MgZnSe2 (R3m)

The starting structure is that of ZnS (F-43m), with S replaced by Se and half of the Zn replaced by Mg in one ordered arrangement.

The geometry is from PBEsol (our DFT code, 420 eV cutoff) under symmetry constraints. Single-point runs followed with the hybrid HSE06@PBE (GPAW) and GLLB-SC (GPAW). Values from the machine-learned potential PET-OMat-S+D3(BJ) follow a separate relaxation.

The crystal is trigonal (R3m). Its primitive cell in fractional coordinates:
a, b, c = 7.112, 7.112, 7.112 Å; α, β, γ = 33.35°, 33.35°, 33.35°
Mg 0.4997 0.4997 0.4997
Zn 0.9999 0.9999 0.9999
Se 0.8788 0.8788 0.8788
Se 0.3716 0.3716 0.3716

Mg has 4 Se at 2.53 to 2.58 Å; Zn has 4 Se at 2.44 to 2.48 Å.

At 0 K, PBEsol finds no imaginary vibration at the zone centre.

Property | Method and value
Band gap (eV) | PBEsol gives 1.57, HSE06@PBE gives 2.64, GLLB-SC gives 2.97
Formation energy (eV/atom) | PBEsol gives −0.922, PET-OMat-S+D3(BJ) gives −0.925
Volume per atom (Å³) | PBEsol gives 24.20, PET-OMat-S+D3(BJ) gives 24.26
Mean static permittivity | PBEsol gives 8.9
Bulk modulus (GPa) | PBEsol gives 55, PET-OMat-S+D3(BJ) gives 55
Harmonic-mean electron mass (m_e) | PBEsol gives 0.125, GLLB-SC gives 0.164
Harmonic-mean hole mass (m_e) | PBEsol gives 0.30, GLLB-SC gives 0.39
Mean electronic permittivity | PBEsol gives 6.04

In PBEsol the gap is direct; the valence edge is mainly Se p; the conduction edge is mainly Zn s and Se s.

Computing times, on virtual CPUs of a shared Intel Xeon (Granite Rapids) server
Method | k-points | One run
PBEsol (our DFT code) | 9×9×9 | not given
GLLB-SC (GPAW) | 9×9×9 | 5.4 min on 1 CPU
HSE06@PBE (GPAW) | 5×5×5 | 6.8 min on 2 CPUs
PET-OMat-S+D3(BJ) | n/a | under 1 s on 1 CPU
One run is the wall time to compute the 4-atom cell from scratch, at fixed geometry with those k-points, plus any analysis of its bands, orbitals and charges, which differs between methods.